Relaxed structures: In4S2SeTe3

In In4S2SeTe3, a fraction x of the In atoms was replaced by Bi. Every composition used one cell of 10 atoms with 4 of these sites, and the atoms and the lattice relaxed.

In3BiS2SeTe3 (Imm2), unstable to distortion according to a learned potential, relaxed in PBEsol (VASP):
{"group": "Imm2", "cell": {"a": 4.24, "b": 5.785, "c": 21.674}, "sites": [["Bi", "2b", 0, 0.5, 0.1094], ["In", "2b", 0, 0.5, 0.2941], ["In", "2b", 0, 0.5, 0.6917], ["In", "2b", 0, 0.5, 0.9009], ["S", "2a", 0, 0, 0.119], ["S", "2a", 0, 0, 0.6972], ["Se", "2b", 0, 0.5, 0.5006], ["Te", "2a", 0, 0, 0.2954], ["Te", "2a", 0, 0, 0.5026], ["Te", "2a", 0, 0, 0.8892]]}

In2Bi2S2SeTe3 (Imm2), unstable to distortion according to a learned potential, relaxed in PBEsol (VASP) (doubtful: it relaxed to a cell whose proportions differ from the given one's by over 8%):
{"group": "Imm2", "cell": {"a": 4.247, "b": 5.99, "c": 21.671}, "sites": [["Bi", "2b", 0, 0.5, 0.6858], ["Bi", "2b", 0, 0.5, 0.9056], ["In", "2b", 0, 0.5, 0.1122], ["In", "2b", 0, 0.5, 0.2929], ["S", "2a", 0, 0, 0.1068], ["S", "2a", 0, 0, 0.7019], ["Se", "2b", 0, 0.5, 0.501], ["Te", "2a", 0, 0, 0.2959], ["Te", "2a", 0, 0, 0.5063], ["Te", "2a", 0, 0, 0.8916]]}

InBi3S2SeTe3 (Imm2), unstable to distortion according to a learned potential, relaxed in PBEsol (VASP):
{"group": "Imm2", "cell": {"a": 4.089, "b": 6.022, "c": 22.692}, "sites": [["Bi", "2b", 0, 0.5, 0.1102], ["Bi", "2b", 0, 0.5, 0.3051], ["Bi", "2b", 0, 0.5, 0.8945], ["In", "2b", 0, 0.5, 0.6849], ["S", "2a", 0, 0, 0.1128], ["S", "2a", 0, 0, 0.6934], ["Se", "2b", 0, 0.5, 0.5039], ["Te", "2a", 0, 0, 0.2855], ["Te", "2a", 0, 0, 0.5015], ["Te", "2a", 0, 0, 0.9083]]}
